Monoclinic NaVCr3O8 from first principles

The starting structure is that of NaFeTi3O8 (Cm), with Fe replaced by V, and Ti replaced by Cr.

Method
VASP relaxed the atoms and the lattice in PBE+U, with PBE PAW potentials (O, Na_pv, V_pv, Cr_pv), a 520 eV cutoff, Gaussian smearing of 0.05 eV, U = 3.25 eV on V d, U = 3.7 eV on Cr d and 6×6×4 k-points along the computed cell's own vectors. r2SCAN was run once at that geometry, with no U, from the same starting spins. Its potential for Cr has the 3p shell in the core. The spins are collinear and spin–orbit coupling is left out, so no moment has an orbital part. An atom's moment is the part within a sphere round it, so the atoms' moments needn't add up to the cell's. In a test, such moments on V to Ni lay typically 0.2 to 0.4 μB from measured ordered moments. In a test, a search of spin orders like the one below ended with antiparallel spins for three in four known antiferromagnets, and with parallel ones for seven in eight ferromagnets.

Computing times, on virtual CPUs of a shared server
Method | k-points | Work | Runs | Total CPU time
PBE+U (VASP) | 6×6×4 | 1 cell of 13 atoms, relaxed | 7 | 5.2 h
r2SCAN (VASP) | 6×6×4 | 1 cell of 13 atoms, fixed geometry | 1 | 41 min
A total includes any relaxation, mostly from another method's geometry, and further runs for band edges, spin states, other properties or references, whose cells and meshes can differ.

The PBE+U formation energy is against the pure elements, each relaxed by the same method but with no U on V or Cr. It includes the fitted corrections of Wang et al. (2021) that the Materials Project uses: −0.687 eV for each O, −1.700 eV for each V and −1.999 eV for each Cr. In a test on known compounds, such values lay typically 0.05 eV per atom from measured enthalpies, and over 0.18 in one case of ten. It doesn't show whether the crystal is stable against other compounds.

Structure
The crystal is monoclinic (Cm). Its 13-atom cell in extended XYZ format, in Å:
13
Lattice="6.0355 -1.9527 0.0157 6.0355 1.9527 0.0157 -1.887 0 6.1754" pbc="T T T"
O 4.021 0 3.891
O 6.092 0 2.276
O 2.566 0 6.076
O 7.571 0 0.038
O 2.142 0 2.068
O 8.04 0 4.097
O 0.388 0 4.326
O 9.839 0 1.818
Na 0.094 0 0.332
V 2.246 0 4.405
Cr 4.139 0 1.921
Cr 6.003 0 4.24
Cr 7.962 0 1.752

Spin moments in μB, in the same order of atoms:
PBE+U: −0.10 −0.01 −0.06 −0.08 −0.02 −0.04 −0.04 −0.11 0.00 0.26 2.88 2.89 2.24
r2SCAN: −0.10 0.01 −0.07 −0.06 −0.01 −0.02 −0.03 −0.08 0.00 0.41 2.75 2.76 2.24

Results
Net spin moment of the 13-atom cell: PBE+U gives 8.00 μB, r2SCAN gives 8.00 μB
Formation energy: PBE+U gives −2.200 eV/atom
Volume: PBE+U gives 11.21 Å³ per atom

In PBE+U the state given has parallel spins, and a gap at the computed k-points. Its spins started with sizes of 3 μB on V and 4 μB on Cr. The crystal was first relaxed from a start with parallel spins, and two other patterns of signs were then tried at that geometry. The first state is the one given. The nearest other had antiparallel spins that cancel, and lay 11 meV per atom of Cr above it. An order that wasn't tried may lie lower. The relaxation kept the symmetry of the atoms and their starting spins. Any distortions of under 0.02 Å were then averaged out.